Relaxed structures: SnSe2

In SnSe2, one Sn atom in 9 was replaced by In, Sb or Bi. All runs used one cell of 27 atoms, in which the atoms and the lattice relaxed.

In substituting for Sn in SnSe2 (P-3m1), 1 in 9, spin-polarized, relaxed in PBE+D3(BJ) (VASP):
{"group": "R-3m", "cell": {"a": 11.6, "c": 17.507}, "sites": [["In", "3a", 0, 0, 0], ["Se", "18h", 0.1076, 0.5538, 0.5758], ["Se", "18h", 0.1109, 0.5555, 0.2427], ["Se", "18h", 0.1109, 0.2219, 0.2436], ["Sn", "6c", 0, 0, 0.3342], ["Sn", "18f", 0, 0.3333, 0]]}

Sb substituting for Sn in SnSe2 (P-3m1), 1 in 9, relaxed in PBE+D3(BJ) (VASP):
{"group": "R-3m", "cell": {"a": 11.513, "c": 18.079}, "sites": [["Sb", "3a", 0, 0, 0], ["Se", "18h", 0.1087, 0.5544, 0.5766], ["Se", "18h", 0.1102, 0.5551, 0.2444], ["Se", "18h", 0.1107, 0.2215, 0.2453], ["Sn", "6c", 0, 0, 0.3345], ["Sn", "18f", 0, 0.3336, 0]]}

Bi substituting for Sn in SnSe2 (P-3m1), 1 in 9, relaxed in PBE+D3(BJ) (VASP):
{"group": "R-3m", "cell": {"a": 11.58, "c": 17.991}, "sites": [["Bi", "3a", 0, 0, 0], ["Se", "18h", 0.1014, 0.5507, 0.5751], ["Se", "18h", 0.1095, 0.5548, 0.2436], ["Se", "18h", 0.1103, 0.2206, 0.246], ["Sn", "6c", 0, 0, 0.336], ["Sn", "18f", 0, 0.3341, 0]]}
